Trigonal TiPtSe2Te2 from first principles

The starting structure is that of PtSe2 (P-3m1), with 1/2 of the Pt replaced by Ti and 1/2 of the Se replaced by Te in one ordered arrangement.

Structure relaxed by rev-vdW-DF2 in the program VASP. Also run on that structure: r2SCAN+rVV10 (VASP) and LDA (GPAW).

Computing times, on virtual CPUs of a shared Intel Xeon server
Method | k-points | One run
rev-vdW-DF2 (VASP) | 11×11×3 | not given
LDA (GPAW) | 11×11×3 | 3.3 min on 2 CPUs
r2SCAN+rVV10 (VASP) | 11×11×3 | not given
HSE06 (VASP) | 6×6×2 | not given
One run is the wall time to compute the 6-atom cell from scratch, at fixed geometry with those k-points, plus any analysis of its bands, orbitals and charges, which differs between methods.

The density of states is a broadened average over interpolated bands, and can be 20% or more from the value at the Fermi level itself. The spins were started parallel, and another order may lie lower. The k-mesh alone can make changes of about 3% in the density of states, so its trend here is hardly resolved.

Property | rev-vdW-DF2 | r2SCAN+rVV10 | LDA
Formation energy (eV/atom) | −0.690 | n/a | n/a
Spin moment per atom (μB) | 0.05 | 0.05 | 0.02
Volume per atom (Å³) | 23.99 | n/a | n/a
Density of states at E_F (states/eV per atom) | 0.59 | 0.48 | 0.67

It has no band gap in rev-vdW-DF2, and the states at the Fermi level are mainly Ti d.

The crystal is trigonal (P-3m1). Its primitive cell in JSON:
{"lattice_angstrom": [[1.9113, -3.3104, 0.0], [1.9113, 3.3104, 0.0], [0.0, 0.0, 11.3725]], "species": ["Ti", "Se", "Se", "Te", "Te", "Pt"], "fractional": [[0.0, 0.0, 0.5], [0.3333, 0.6667, 0.3743], [0.6667, 0.3333, 0.6257], [0.6667, 0.3333, 0.1321], [0.3333, 0.6667, 0.8679], [0.0, 0.0, 0.0]]}